Crystal record: EuNiPdAl9 (P-6m2)

EuNiPdAl9 was modelled from EuCoPdAl9 (P-6m2; itself made from CaCo2Al9 by substitution) by replacing Co by Ni.

Method
Structure relaxed by PBEsol in the program VASP. Relaxed separately: the machine-learned potential SevenNet-l3i5.

Computing times, on virtual CPUs of a shared server
Method | k-points | Work | Runs | Total CPU time
PBEsol (VASP) | 5×5×9 | 3 cells of 12 atoms, relaxed | 21 | 8 h
SevenNet-l3i5 | n/a | 3 cells of 12 atoms, relaxed, with phonons and elastic constants | 113 | 3.1 min
This crystal was computed as one of a series. A total includes any relaxation, mostly from another method's geometry, and further runs for band edges, spin states, other properties or references, whose cells and meshes can differ.

The density of states is a broadened average over interpolated bands, and can be 20% or more from the value at the Fermi level itself. PBEsol: Without U the 4f levels lie too near the Fermi level. The spins were started parallel, and another order may lie lower.

Properties
Property | Method and value
Formation energy (eV/atom) | PBEsol gives −0.380, SevenNet-l3i5 gives −0.420
Spin moment per atom (μB) | PBEsol gives 0.60
Volume per atom (Å³) | PBEsol gives 17.77, SevenNet-l3i5 gives 18.21
Bulk modulus (GPa) | SevenNet-l3i5 gives 84
Density of states within 0.4 eV of E_F (states/eV per atom) | PBEsol gives 0.56

It has no band gap in PBEsol.

Stability
At 0 K, SevenNet-l3i5 finds it unstable, with imaginary vibration in a supercell of 24 atoms (down to 35i cm⁻¹).

Structure
data_EuNiPdAl9
_symmetry_space_group_name_H-M 'P-6m2'
_symmetry_Int_Tables_number 187
_cell_length_a 7.979
_cell_length_b 7.979
_cell_length_c 3.868
_cell_angle_alpha 90
_cell_angle_beta 90
_cell_angle_gamma 120
loop_
_atom_site_label
_atom_site_fract_x
_atom_site_fract_y
_atom_site_fract_z
Al1 0.0085 0.5043 0
Al2 0.2106 0.4212 0.5
Al3 0.4046 0.2023 0.5
Ni1 0.3333 0.6667 0
Pd1 0.6667 0.3333 0
Eu1 0 0 0